Relaxed structures: Sc2In3Al2N7

A uniaxial stress strained Sc2In3Al2N7 along [0001]. Positive strain is tensile. The atoms and the rest of the lattice relaxed, so that the only stress is the imposed one.

Sc2In3Al2N7 (R3m), +0.5% uniaxial strain along [0001], relaxed in r2SCAN (VASP):
{"group": "R3m", "cell": {"a": 3.152, "c": 54.254}, "sites": [["Al", "3a", 0, 0, 0.1439], ["Al", "3a", 0, 0, 0.285], ["In", "3a", 0, 0, 0.4304], ["In", "3a", 0, 0, 0.5716], ["In", "3a", 0, 0, 0.9985], ["N", "3a", 0, 0, 0.0715], ["N", "3a", 0, 0, 0.2126], ["N", "3a", 0, 0, 0.3576], ["N", "3a", 0, 0, 0.4981], ["N", "3a", 0, 0, 0.6388], ["N", "3a", 0, 0, 0.7903], ["N", "3a", 0, 0, 0.9314], ["Sc", "3a", 0, 0, 0.7145], ["Sc", "3a", 0, 0, 0.8556]]}

Sc2In3Al2N7 (R3m), +0.5% uniaxial strain along [0001], relaxed in PBEsol (VASP):
{"group": "R3m", "cell": {"a": 3.145, "c": 54.018}, "sites": [["Al", "3a", 0, 0, 0.144], ["Al", "3a", 0, 0, 0.285], ["In", "3a", 0, 0, 0.4303], ["In", "3a", 0, 0, 0.5714], ["In", "3a", 0, 0, 0.9987], ["N", "3a", 0, 0, 0.0713], ["N", "3a", 0, 0, 0.2124], ["N", "3a", 0, 0, 0.3579], ["N", "3a", 0, 0, 0.4983], ["N", "3a", 0, 0, 0.6389], ["N", "3a", 0, 0, 0.7903], ["N", "3a", 0, 0, 0.9314], ["Sc", "3a", 0, 0, 0.7145], ["Sc", "3a", 0, 0, 0.8556]]}

Sc2In3Al2N7 (R3m), +1% uniaxial strain along [0001], relaxed in r2SCAN (VASP):
{"group": "R3m", "cell": {"a": 3.149, "c": 54.524}, "sites": [["Al", "3a", 0, 0, 0.715], ["Al", "3a", 0, 0, 0.856], ["In", "3a", 0, 0, 0.0015], ["In", "3a", 0, 0, 0.4284], ["In", "3a", 0, 0, 0.5695], ["N", "3a", 0, 0, 0.0686], ["N", "3a", 0, 0, 0.2097], ["N", "3a", 0, 0, 0.3612], ["N", "3a", 0, 0, 0.5019], ["N", "3a", 0, 0, 0.6424], ["N", "3a", 0, 0, 0.7874], ["N", "3a", 0, 0, 0.9285], ["Sc", "3a", 0, 0, 0.1444], ["Sc", "3a", 0, 0, 0.2855]]}

Sc2In3Al2N7 (R3m), +1% uniaxial strain along [0001], relaxed in PBEsol (VASP):
{"group": "R3m", "cell": {"a": 3.142, "c": 54.286}, "sites": [["Al", "3a", 0, 0, 0.715], ["Al", "3a", 0, 0, 0.856], ["In", "3a", 0, 0, 0.0013], ["In", "3a", 0, 0, 0.4286], ["In", "3a", 0, 0, 0.5697], ["N", "3a", 0, 0, 0.0686], ["N", "3a", 0, 0, 0.2097], ["N", "3a", 0, 0, 0.3611], ["N", "3a", 0, 0, 0.5017], ["N", "3a", 0, 0, 0.6421], ["N", "3a", 0, 0, 0.7876], ["N", "3a", 0, 0, 0.9287], ["Sc", "3a", 0, 0, 0.1444], ["Sc", "3a", 0, 0, 0.2855]]}

Sc2In3Al2N7 (R3m), +1.5% uniaxial strain along [0001], relaxed in r2SCAN (VASP):
{"group": "R3m", "cell": {"a": 3.147, "c": 54.794}, "sites": [["Al", "3a", 0, 0, 0.144], ["Al", "3a", 0, 0, 0.285], ["In", "3a", 0, 0, 0.4305], ["In", "3a", 0, 0, 0.5716], ["In", "3a", 0, 0, 0.9985], ["N", "3a", 0, 0, 0.0715], ["N", "3a", 0, 0, 0.2126], ["N", "3a", 0, 0, 0.3576], ["N", "3a", 0, 0, 0.4981], ["N", "3a", 0, 0, 0.6388], ["N", "3a", 0, 0, 0.7903], ["N", "3a", 0, 0, 0.9314], ["Sc", "3a", 0, 0, 0.7145], ["Sc", "3a", 0, 0, 0.8556]]}

Sc2In3Al2N7 (R3m), +1.5% uniaxial strain along [0001], relaxed in PBEsol (VASP):
{"group": "R3m", "cell": {"a": 3.139, "c": 54.555}, "sites": [["Al", "3a", 0, 0, 0.144], ["Al", "3a", 0, 0, 0.285], ["In", "3a", 0, 0, 0.4303], ["In", "3a", 0, 0, 0.5714], ["In", "3a", 0, 0, 0.9987], ["N", "3a", 0, 0, 0.0713], ["N", "3a", 0, 0, 0.2124], ["N", "3a", 0, 0, 0.3579], ["N", "3a", 0, 0, 0.4983], ["N", "3a", 0, 0, 0.6388], ["N", "3a", 0, 0, 0.7903], ["N", "3a", 0, 0, 0.9314], ["Sc", "3a", 0, 0, 0.7145], ["Sc", "3a", 0, 0, 0.8556]]}

Sc2In3Al2N7 (R3m), +1.5% uniaxial strain along [0001], other dimensions held, relaxed in r2SCAN (VASP):
{"group": "R3m", "cell": {"a": 3.155, "c": 54.794}, "sites": [["Al", "3a", 0, 0, 0.715], ["Al", "3a", 0, 0, 0.8561], ["In", "3a", 0, 0, 0.0015], ["In", "3a", 0, 0, 0.4284], ["In", "3a", 0, 0, 0.5696], ["N", "3a", 0, 0, 0.0686], ["N", "3a", 0, 0, 0.2097], ["N", "3a", 0, 0, 0.3612], ["N", "3a", 0, 0, 0.5019], ["N", "3a", 0, 0, 0.6424], ["N", "3a", 0, 0, 0.7874], ["N", "3a", 0, 0, 0.9285], ["Sc", "3a", 0, 0, 0.1444], ["Sc", "3a", 0, 0, 0.2855]]}

Sc2In3Al2N7 (R3m), +1.5% uniaxial strain along [0001], other dimensions held, relaxed in PBEsol (VASP):
{"group": "R3m", "cell": {"a": 3.148, "c": 54.555}, "sites": [["Al", "3a", 0, 0, 0.144], ["Al", "3a", 0, 0, 0.2851], ["In", "3a", 0, 0, 0.4303], ["In", "3a", 0, 0, 0.5714], ["In", "3a", 0, 0, 0.9987], ["N", "3a", 0, 0, 0.0713], ["N", "3a", 0, 0, 0.2124], ["N", "3a", 0, 0, 0.3579], ["N", "3a", 0, 0, 0.4983], ["N", "3a", 0, 0, 0.6389], ["N", "3a", 0, 0, 0.7903], ["N", "3a", 0, 0, 0.9314], ["Sc", "3a", 0, 0, 0.7145], ["Sc", "3a", 0, 0, 0.8556]]}
